Relaxed structures: InAlP2

In InAlP2, one Al atom in 8 was replaced by Mg or Ga. All runs used one cell of 32 atoms, in which the atoms and the lattice relaxed.

Mg substituting for Al in InAlP2 (P-4m2), 1 in 8, relaxed in PBE:
{"group": "I-42m", "cell": {"a": 11.489, "c": 11.492}, "sites": [["Al", "2a", 0, 0, 0], ["Al", "4c", 0, 0.5, 0], ["Al", "8i", 0.2474, 0.2474, 0.9974], ["In", "16j", 0.0018, 0.2512, 0.2502], ["Mg", "2b", 0, 0, 0.5], ["P", "8i", 0.123, 0.123, 0.8845], ["P", "8i", 0.1318, 0.1318, 0.3824], ["P", "16j", 0.1244, 0.3746, 0.6123]]}

Ga substituting for Al in InAlP2 (P-4m2), 1 in 8, relaxed in PBE:
{"group": "I-42m", "cell": {"a": 11.437, "c": 11.477}, "sites": [["Al", "2a", 0, 0, 0], ["Al", "4c", 0, 0.5, 0], ["Al", "8i", 0.2499, 0.2499, 0.5002], ["Ga", "2b", 0, 0, 0.5], ["In", "16j", 0.0001, 0.2501, 0.7502], ["P", "8i", 0.1251, 0.1251, 0.8866], ["P", "8i", 0.1253, 0.1253, 0.3858], ["P", "16j", 0.1249, 0.3749, 0.6135]]}
